Computed properties of Ag2CuGeSe4 (I-4)

This crystal was modelled from Ag2CuSnSe4 (I-4) by replacing Sn by Ge.

Method
r2SCAN: meta-GGA DFT (VASP), gave the structure
PBEsol: plane-wave DFT (GPAW), relaxed for itself
SevenNet-l3i5: machine-learned potential, relaxed for itself

Computing times, on virtual CPUs of a shared Intel Xeon server
Method | k-points | One run
r2SCAN (VASP) | 9×9×9 | not given
r2SCAN (GPAW) | 9×9×9 | 6.9 min on 8 CPUs
PBEsol (GPAW) | 9×9×9 | 3.5 min on 8 CPUs
SevenNet-l3i5 | n/a | under 1 s on 1 CPU
One run is the wall time to compute the 8-atom cell from scratch, at fixed geometry with those k-points, plus any analysis of its bands, orbitals and charges, which differs between methods.

The density of states is a broadened average over interpolated bands, and can be 20% or more from the value at the Fermi level itself.

Structure
The crystal is tetragonal, I-4 (No. 82), with a = 5.897 Å, c = 11.040 Å. Its sites are Cu 2b (0, 0, 1/2); Se 8g (0.217, 0.251, 0.3764); Ag 2a (0, 0, 0), 2d (1/2, 0, 1/4); Ge 2c (0, 1/2, 1/4).

Properties
Property | Method and value
Formation energy (eV/atom) | r2SCAN gives −0.236, PBEsol gives −0.156, SevenNet-l3i5 gives −0.194
Volume per atom (Å³) | r2SCAN gives 23.99, PBEsol gives 23.43, SevenNet-l3i5 gives 25.00
Bulk modulus (GPa) | SevenNet-l3i5 gives 50
Density of states at E_F (states/eV per atom) | r2SCAN gives 0.68, PBEsol gives 0.63

It has no band gap in r2SCAN, and the states at the Fermi level are mainly Se p, Cu d and Ag d.

Stability
At 0 K, SevenNet-l3i5 finds no imaginary vibration in a supercell of 64 atoms.